Relaxed structures: Mg2Cd

Films of Mg2Cd with (001) faces were cut to different thicknesses. Each has the bulk's composition, and bare surfaces. Indices refer to the conventional cell of the ordered crystal (Cmcm). On the hexagonal axes of the simpler crystal in which Mg and Cd aren't told apart, (001) is of the type {0001}. The in-plane lattice was held at the bulk's, and all atoms relaxed.

The (001) surface of Mg2Cd (Cmcm), 5.0 Å film, relaxed in PBE (VASP):
6
Lattice="3.2564 0 0 -1.6282 7.9891 0 0 0 15.518" pbc="T T F"
Mg 0 4.356 6.393
Mg 1.628 7.131 6.371
Cd 1.628 1.753 6.556
Cd 0 6.236 8.962
Mg 0 0.858 9.147
Mg 1.628 3.633 9.125

The (001) surface of Mg2Cd (Cmcm), 7.6 Å film, relaxed in PBE (VASP):
9
Lattice="3.2564 0 0 -1.6282 7.9891 0 0 0 18.036" pbc="T T F"
Mg 0 4.357 6.315
Mg 1.628 7.104 6.382
Cd 1.628 1.764 6.476
Mg 0 0.884 9.018
Mg 1.628 3.652 9.018
Cd 0 6.213 9.018
Cd 1.628 1.764 11.56
Mg 0 4.357 11.721
Mg 1.628 7.104 11.654

The (001) surface of Mg2Cd (Cmcm), 10.1 Å film, relaxed in PBE (VASP):
12
Lattice="3.2564 0 0 -1.6282 7.9891 0 0 0 20.554" pbc="T T F"
Mg 0 4.399 6.276
Mg 1.628 7.131 6.377
Cd 1.628 1.787 6.474
Mg 0 0.927 9.018
Mg 1.628 3.656 8.956
Cd 0 6.228 8.975
Mg 1.628 7.063 11.536
Cd 1.628 1.761 11.579
Mg 0 4.334 11.598
Cd 0 6.202 14.08
Mg 0 0.858 14.177
Mg 1.628 3.59 14.278

The (001) surface of Mg2Cd (Cmcm), 12.6 Å film, relaxed in PBE (VASP):
15
Lattice="3.2564 0 0 -1.6282 7.9891 0 0 0 23.072" pbc="T T F"
Mg 0 4.369 6.259
Mg 1.628 7.114 6.373
Cd 1.628 1.758 6.464
Mg 1.628 3.637 8.927
Mg 0 0.908 9.014
Cd 0 6.212 8.983
Cd 1.628 1.771 11.536
Mg 0 4.344 11.536
Mg 1.628 7.056 11.536
Mg 0 0.908 14.058
Mg 1.628 3.637 14.145
Cd 0 6.212 14.089
Cd 1.628 1.758 16.608
Mg 1.628 7.114 16.699
Mg 0 4.369 16.813
